Orthorhombic ZrSi2C3 from first principles

The starting structure is that of SiC (F-43m), with 1/3 of the Si replaced by Zr in one ordered arrangement.

How was it computed?
We optimised the atoms and lattice with plane-wave PBEsol in Quantum ESPRESSO, keeping the symmetry. We then ran G0W0@r2SCAN (VASP) on the result. For comparison we relaxed it with the machine-learned potential PET-OMat-S.

Computing times, on virtual CPUs of a shared Intel Xeon server
Method | k-points | One run
PBEsol (Quantum ESPRESSO) | 9×9×9 | 2.5 min on 2 CPUs
r2SCAN (VASP) | 9×9×9 | not given
TASK (GPAW) | 9×9×9 | not given
B3LYP (VASP) | 5×5×5 | not given
HSE06 (VASP) | 5×5×5 | not given
G0W0@r2SCAN (VASP) | 4×4×4 | not given
evGW@r2SCAN (VASP) | 4×4×4 | not given
PET-OMat-S | n/a | under 1 s on 1 CPU
One run is the wall time to compute the 6-atom cell from scratch, at fixed geometry with those k-points, plus any analysis of its bands, orbitals and charges, which differs between methods.

The G0W0@r2SCAN gap is rough, as its basis and k-mesh aren't fully converged. The formation energy's elemental references include diamond-cubic C.

Where are the atoms?
The crystal is orthorhombic (Imm2). Its primitive cell in fractional coordinates:
a, b, c = 3.202, 4.539, 5.691 Å; α, β, γ = 66.5°, 106.34°, 90°
C 0 0.058 0
C 0.686 0.2902 0.3719
C 0.314 0.6621 0.6281
Si 0.1715 0.0766 0.343
Si 0.8285 0.4196 0.657
Zr 0.5 0.7435 0

Zr has 4 C at 2.15 to 2.21 Å; Si has 4 C at 1.88 to 1.91 Å.

What is known of its stability?
At 0 K, PBEsol finds no imaginary vibration at the zone centre.

What does the calculation predict?
Property | PBEsol | G0W0@r2SCAN | PET-OMat-S
Band gap (eV) | 0.29 | 0.84 | n/a
Formation energy (eV/atom) | −0.055 | n/a | −0.068
Volume per atom (Å³) | 12.03 | n/a | 12.28
Bulk modulus (GPa) | 187 | n/a | 176

The PBEsol gap is so narrow that the bands may be crossed or inverted. evGW@r2SCAN tends to overestimate gaps. The self-consistent evGW@r2SCAN in the program VASP gives a band gap of 0.85 eV. The hybrid HSE06 in the program VASP disagrees on the band gap, giving 1.09 eV.